Relaxed structures: HfN

Biaxial strain was applied to HfN in the (001) plane. Positive strain is tensile. The atoms and the rest of the lattice relaxed, so that the only stress is the imposed one.

HfN (Fm-3m), -2.4% biaxial strain in the (001) plane, relaxed in PBEsol (VASP):
{"group": "I4/mmm", "cell": {"a": 3.099, "c": 4.529}, "sites": [["Hf", "2a", 0, 0, 0], ["N", "2b", 0, 0, 0.5]]}

HfN (Fm-3m), -1.2% biaxial strain in the (001) plane, relaxed in PBEsol (VASP):
{"group": "I4/mmm", "cell": {"a": 3.137, "c": 4.51}, "sites": [["Hf", "2a", 0, 0, 0], ["N", "2b", 0, 0, 0.5]]}

HfN (Fm-3m), +1.2% biaxial strain in the (001) plane, relaxed in PBEsol (VASP):
{"group": "I4/mmm", "cell": {"a": 3.213, "c": 4.47}, "sites": [["Hf", "2a", 0, 0, 0], ["N", "2b", 0, 0, 0.5]]}

HfN (Fm-3m), +2.4% biaxial strain in the (001) plane, relaxed in PBEsol (VASP):
{"group": "I4/mmm", "cell": {"a": 3.251, "c": 4.452}, "sites": [["Hf", "2a", 0, 0, 0], ["N", "2b", 0, 0, 0.5]]}

HfN (Fm-3m), +2.4% biaxial strain in the (001) plane, other dimensions held, relaxed in PBEsol (VASP):
{"group": "I4/mmm", "cell": {"a": 3.251, "c": 4.49}, "sites": [["Hf", "2a", 0, 0, 0], ["N", "2b", 0, 0, 0.5]]}
